Crystal record: Y2ZrP3 (P-3m1)

Y2ZrP3 was derived from Y2ZrN3 (P-3m1) by replacing N by P.

VASP relaxed the cell in r2SCAN, with PBE PAW potentials (P, Y_sv, Zr_sv), a 520 eV cutoff, Gaussian smearing of 0.1 eV. A copy was also relaxed with PBEsol (Quantum ESPRESSO) and the machine-learned potential MACE-MPA-0.

Computing times, on virtual CPUs of a shared Intel Xeon server
Method | k-points | One run
r2SCAN (VASP) | 12×12×4 | not given
r2SCAN (GPAW) | 12×12×4 | 6.5 min on 8 CPUs
PBEsol (Quantum ESPRESSO) | 12×12×4 | not given
LAK (VASP) | 12×12×4 | not given
mBEEF (VASP) | 12×12×4 | not given
HSE06 (VASP) | 10×10×4 | not given
HSEsol (VASP) | 10×10×4 | not given
MACE-MPA-0 | n/a | under 1 s on 1 CPU
One run is the wall time to compute the 6-atom cell from scratch, at fixed geometry with those k-points, plus any analysis of its bands, orbitals and charges, which differs between methods. HSE06 (VASP) takes its exact exchange from every second k-point along each axis. HSEsol (VASP) takes its exact exchange from every second k-point along each axis.

The formation energy's elemental references include orthorhombic P. The density of states is a broadened average over interpolated bands, and can be 20% or more from the value at the Fermi level itself.

{"space_group": "P-3m1 (No. 164)", "abc_angstrom": [3.903, 3.903, 9.638], "angles": [90, 90, 120], "sites": [["P", "1b", 0, 0, 0.5], ["P", "2d", 0.6667, 0.3333, 0.1537], ["Y", "2d", 0.3333, 0.6667, 0.3282], ["Zr", "1a", 0, 0, 0]]}

Property | Method and value
Formation energy (eV/atom) | r2SCAN gives −1.766, PBEsol gives −1.615, MACE-MPA-0 gives −1.548
Volume per atom (Å³) | r2SCAN gives 21.19, PBEsol gives 20.40, MACE-MPA-0 gives 21.09
Bulk modulus (GPa) | MACE-MPA-0 gives 103
Density of states at E_F (states/eV per atom) | r2SCAN gives 0.27, PBEsol gives 0.28

It has no band gap in r2SCAN, and the states at the Fermi level are mainly Zr d and Y d. It has none in HSE06 or HSEsol either.

At 0 K, MACE-MPA-0 finds no imaginary vibration in a supercell of 24 atoms.